Computed properties of C3H5P3O8 (Cmc21)

This crystal was modelled from C3H5N3O8 (Cmc21) by replacing N by P.

How was it computed?
Our DFT code relaxed the cell in rVV10, with our DFT code's soft PAW datasets, plane waves to 420 eV, Gaussian smearing of 0.02 eV. That geometry also served for G0W0@r2SCAN (VASP).

Computing times, on virtual CPUs of a shared AMD EPYC server
Method | k-points | One run
rVV10 (our DFT code) | 3×3×3 | 79 s on 1 CPU
r2SCAN+D3(BJ) (VASP) | 3×3×3 | not given
mTASK (VASP) | 3×3×3 | not given
HISS (our DFT code) | 2×2×2 | 88 s on 1 CPU
HSE06+D3(BJ) (our DFT code) | 3×3×3 | 1.7 min on 2 CPUs
HSE06+D3(BJ) (VASP) | 2×2×2 | not given
G0W0@r2SCAN (VASP) | 2×2×3 | not given
G0W0+BSE (VASP) | 3×3×3 | not given
One run is the wall time to compute the 38-atom cell from scratch, at fixed geometry with those k-points, plus any analysis of its bands, orbitals and charges, which differs between methods. Semilocal runs correct the energies, forces and stresses of HSE06+D3(BJ) (our DFT code) for a coarse k-mesh, and a single run's time leaves them out. The time of a method with +BSE in its name includes its semilocal bands and screening, but not the run whose gap it borrows.

The cell's proportions changed by 32% as it relaxed. The G0W0@r2SCAN gap is rough, as its basis and k-mesh aren't fully converged. The formation energy's elemental references include diamond-cubic C and orthorhombic P.

Where are the atoms?
data_C3H5P3O8
_symmetry_space_group_name_H-M 'Cmc21'
_symmetry_Int_Tables_number 36
_cell_length_a 16.634
_cell_length_b 9.04
_cell_length_c 5.157
_cell_angle_alpha 90
_cell_angle_beta 90
_cell_angle_gamma 90
loop_
_atom_site_label
_atom_site_fract_x
_atom_site_fract_y
_atom_site_fract_z
H1 0 0.3876 0.1894
H2 0.1008 0.2333 0.4168
H3 0.0868 0.0845 0.1935
C1 0 0.2691 0.1442
C2 0.0816 0.2037 0.2226
P1 0 0.7424 0.2946
P2 0.1968 0.4092 0.0736
O1 0 0.6018 0.1486
O2 0 0.1054 0.6887
O3 0.1398 0.2703 0.0352
O4 0.1626 0.4837 0.3389
O5 0.2838 0.3827 0.0614

What does the calculation predict?
Property | rVV10 | G0W0@r2SCAN
Band gap (eV) | 4.67 | 7.96
Formation energy (eV/atom) | −1.106 | n/a
Volume per atom (Å³) | 10.20 | n/a
Harmonic-mean electron mass (m_e) | 1.292 | n/a

In rVV10 the gap is indirect; the valence edge is mainly O p. mTASK in the program VASP disagrees on the harmonic-mean electron mass, giving 3.201 m_e. The hybrid HSE06+D3(BJ) in our DFT code disagrees on the harmonic-mean electron mass, giving 2.035 m_e. Excitons were added by the Bethe-Salpeter equation (G0W0+BSE, in VASP), on r2SCAN bands moved rigidly to the gap of G0W0@r2SCAN. In tests, such excitons' binding energies lay 10 to 90% above those of published calculations. The ions are held still. In a polar crystal their screening weakens the real binding, at times severalfold if it is well under 1 eV. The equation's k-mesh and limited bands can put its refractive index 5% off, or 10% near the absorption edge. Too narrow a borrowed gap puts the excitons too low by as much, and an index too high. In G0W0+BSE, the lowest direct exciton's binding energy is 3.19 eV, the lowest bright exciton's energy is 6.49 eV and the mean refractive index at 589 nm is 1.64. The binding energy counts from the smallest direct gap, and that exciton is dark or weak.

What is known of its stability?
At 0 K, rVV10 finds it unstable against strain.